Relaxed structures: Sr2TiSnO6

Hydrostatic pressure was applied to Sr2TiSnO6. The atoms and the lattice relaxed at each pressure.

Sr2TiSnO6 (P4/mmm), at 2 GPa, relaxed in PBEsol (VASP):
{"group": "P4/mmm", "cell": {"a": 3.974, "c": 7.914}, "sites": [["O", "2e", 0, 0.5, 0.5], ["O", "2f", 0, 0.5, 0], ["O", "2g", 0, 0, 0.2589], ["Sn", "1a", 0, 0, 0], ["Sr", "2h", 0.5, 0.5, 0.26], ["Ti", "1b", 0, 0, 0.5]]}

Sr2TiSnO6 (P4/mmm), at 4 GPa, relaxed in PBEsol (VASP):
{"group": "P4/mmm", "cell": {"a": 3.959, "c": 7.885}, "sites": [["O", "2e", 0, 0.5, 0.5], ["O", "2f", 0, 0.5, 0], ["O", "2g", 0, 0, 0.2588], ["Sn", "1a", 0, 0, 0], ["Sr", "2h", 0.5, 0.5, 0.2598], ["Ti", "1b", 0, 0, 0.5]]}

Sr2TiSnO6 (P4/mmm), at 8 GPa, relaxed in PBEsol (VASP):
{"group": "P4/mmm", "cell": {"a": 3.932, "c": 7.833}, "sites": [["O", "2e", 0, 0.5, 0.5], ["O", "2f", 0, 0.5, 0], ["O", "2g", 0, 0, 0.2586], ["Sn", "1a", 0, 0, 0], ["Sr", "2h", 0.5, 0.5, 0.2595], ["Ti", "1b", 0, 0, 0.5]]}
